Relaxed structures from a DFT study of Bi on Hf's site in HfO2 (P42/nmc)

They can include metastable forms and reference structures, such as a clean host or a free molecule. Learned potentials proposed many of the starting structures, and made any amorphous part.

A periodic cell (BiHf19O40, charge -1), relaxed in DD-RSH-CAM:
60
Lattice="3.5764 7.1528 -5.2019 3.5764 7.1528 5.2019 7.1528 -3.5764 -5.2019" pbc="T T T"
O 9.806 2.511 -8.094
O 8.124 4.531 -7.536
Hf 6.302 4.48 -6.471
Hf 9.827 4.478 -6.436
O 6.356 2.667 -5.504
O 9.743 2.693 -5.502
O 6.341 6.288 -5.47
O 9.769 6.283 -5.504
O 13.47 9.759 -5.471
O 8.05 8.096 -4.978
O 8.064 0.876 -4.913
O 4.657 4.462 -4.9
O 8.035 4.484 -4.914
O 11.454 8.074 -4.911
Hf 8.04 -0.951 -3.949
Hf 4.421 2.689 -3.86
Hf 8.049 2.679 -3.901
Hf 4.435 6.238 -3.915
Hf 8.058 6.31 -3.949
Hf 11.607 6.292 -3.887
Hf 8.086 9.85 -3.915
Hf 11.626 9.833 -3.904
O 6.27 -0.701 -2.912
O 6.243 2.665 -2.892
O 9.855 2.698 -2.891
O 9.826 6.069 -2.908
O 6.257 6.169 -2.897
O 6.264 9.923 -2.896
O 9.869 10.007 -2.894
O 2.635 2.685 -2.829
O 4.287 8.049 -2.477
O 8.235 8.047 -2.477
O 4.439 0.971 -2.338
O 8.066 0.994 -2.3
O 4.445 4.404 -2.305
O 8.034 4.37 -2.302
O 11.551 7.986 -2.333
O 8.077 11.689 -2.304
Hf 6.248 4.458 -1.368
Hf 6.275 11.631 -1.367
Hf 2.684 0.891 -1.303
Hf 6.25 0.931 -1.339
Hf 9.849 4.428 -1.338
Hf 2.644 4.456 -1.268
Bi 6.261 8.046 -1.307
Hf 9.848 8.033 -1.236
O 2.607 2.647 -0.267
O 6.205 2.754 -0.27
O 9.907 6.229 -0.302
O 6.261 6.074 -0.129
O 6.261 10.015 -0.128
O 0.896 0.84 0.223
O 8.22 4.44 0.289
O 4.288 4.475 0.302
O 4.385 8.048 0.29
O 8.137 8.041 0.29
Hf 4.524 6.246 1.342
Hf 8.067 6.22 1.314
O 6.309 6.257 2.372
O 4.506 7.973 2.862

A periodic cell (BiHf19O40, net moment 1 μB), relaxed in DD-RSH-CAM:
60
Lattice="3.5764 7.1528 -5.2019 3.5764 7.1528 5.2019 7.1528 -3.5764 -5.2019" pbc="T T T"
O 9.829 2.624 -8.083
O 8.076 4.495 -7.538
Hf 6.272 4.469 -6.499
Hf 9.814 4.471 -6.459
O 6.315 2.681 -5.485
O 9.785 2.679 -5.484
O 6.297 6.263 -5.486
O 9.802 6.272 -5.476
O 13.443 9.807 -5.476
O 8.04 0.885 -4.935
O 4.538 4.454 -4.939
O 8.06 4.474 -4.937
O 8.049 8.066 -4.942
O 11.568 8.057 -4.929
Hf 8.05 -0.911 -3.932
Hf 4.462 2.682 -3.877
Hf 8.051 2.679 -3.906
Hf 4.456 6.233 -3.926
Hf 8.053 6.269 -3.931
Hf 11.606 6.276 -3.885
Hf 11.627 9.835 -3.904
Hf 8.067 9.856 -3.925
O 6.277 -0.833 -2.872
O 2.666 2.676 -2.868
O 6.258 2.695 -2.877
O 9.844 2.672 -2.877
O 6.259 6.173 -2.908
O 9.827 6.197 -2.871
O 6.265 9.921 -2.909
O 9.849 9.89 -2.882
O 4.408 8.043 -2.396
O 8.118 8.048 -2.396
O 4.47 0.928 -2.325
O 8.049 0.946 -2.326
O 4.459 4.433 -2.334
O 8.056 4.422 -2.329
O 11.604 8.018 -2.335
O 8.069 11.664 -2.333
Hf 6.263 4.443 -1.357
Hf 6.267 11.646 -1.356
Hf 2.687 0.891 -1.306
Hf 6.263 0.901 -1.311
Hf 2.678 4.467 -1.297
Hf 9.841 4.458 -1.312
Bi 6.264 8.048 -1.308
Hf 9.865 8.042 -1.258
O 2.656 2.672 -0.284
O 6.234 2.706 -0.274
O 9.877 6.24 -0.275
O 6.265 6.19 -0.213
O 6.259 9.901 -0.212
O 0.902 0.871 0.259
O 4.408 4.483 0.263
O 8.107 4.458 0.27
O 4.391 8.046 0.299
O 8.133 8.042 0.299
Hf 8.076 6.237 1.317
Hf 4.49 6.253 1.328
O 6.287 6.265 2.333
O 4.482 8.013 2.876
